Crystal record: WV3S6Te2 (P3m1)

This crystal was modelled from WMo3S6Te2 (P3m1; itself made from MoS2 by substitution) by replacing Mo by V.

The geometry is from r2SCAN+rVV10 (our DFT code, 500 eV cutoff) under symmetry constraints. Single-point runs followed with the hybrid HSE06 (our DFT code). Values from rVV10 (our DFT code) follow a separate relaxation.

Computing times, on virtual CPUs of a shared AMD EPYC server
Method | k-points | One run
r2SCAN+rVV10 (our DFT code) | 11×11×1 | 55 s on 2 CPUs
rVV10 (our DFT code) | 11×11×1 | 68 s on 1 CPU
r2SCAN (VASP) | 11×11×1 | not given
MS0 (VASP) | 11×11×1 | not given
HSE06 (our DFT code) | 10×10×1 | 4 min on 8 CPUs
HSE12s (VASP) | 6×6×1 | not given
PBEsol+DMFT (w2dynamics) | 12×12×2 | not given
One run is the wall time to compute the 12-atom cell from scratch, at fixed geometry with those k-points, plus any analysis of its bands, orbitals and charges, which differs between methods. DMFT's k-points and times are for primitive cells, which can have fewer atoms, and one run covers its bands and all the iterations of its loop.

r2SCAN+rVV10 tends to overstate a metal's moments. The formation energy's elemental references include the S8 molecule. HSE06 tends to make a metal's bands too wide and its moments too large, so a GGA is often nearer to measurement. The spins were started parallel, and another order may lie lower.

The crystal is trigonal (P3m1). Its primitive cell in POSCAR format:
WV3S6Te2
1.0
3.278 0 0
-1.639 2.8389 0
0 0 25.294
S V Te W
6 3 2 1
Direct
0.6667 0.3333 0.2953
0.3333 0.6667 0.1749
0.3333 0.6667 0.0598
0.6667 0.3333 0.8229
0.3333 0.6667 0.7027
0.6667 0.3333 0.938
0.6667 0.3333 0.1174
0.6667 0.3333 0.6493
0.3333 0.6667 0.8805
0.6667 0.3333 0.4306
0.3333 0.6667 0.5743
0.3333 0.6667 0.3543

At 0 K, r2SCAN+rVV10 finds no imaginary vibration at the zone centre.

Property | r2SCAN+rVV10 | HSE06 | rVV10
Formation energy (eV/atom) | −0.841 | n/a | −0.713
Spin moment per atom (μB) | 0.24 | 0.25 | 0.21
Volume per atom (Å³) | 19.62 | n/a | 20.04
Bulk modulus (GPa) | n/a | n/a | 49

It has no band gap in r2SCAN+rVV10, and the states at the Fermi level are mainly V d. It has none in HSE06 either. The hybrid HSE06 in the program VASP has no result, as it failed a test of convergence. Dynamical mean-field theory (PBEsol+DMFT in w2dynamics; U = 4.9 eV and J = 0.64 eV on V d; a static U of 3 eV on S p and 2 eV on Te p) describes the paramagnet at 600 K. Such results depend on U and J, and some true Mott insulators stay metals. The paramagnet is a metal whose quasiparticles are damped, so its mass enhancement is rough. It has a mass enhancement of 1.6 and no large unscreened d moment.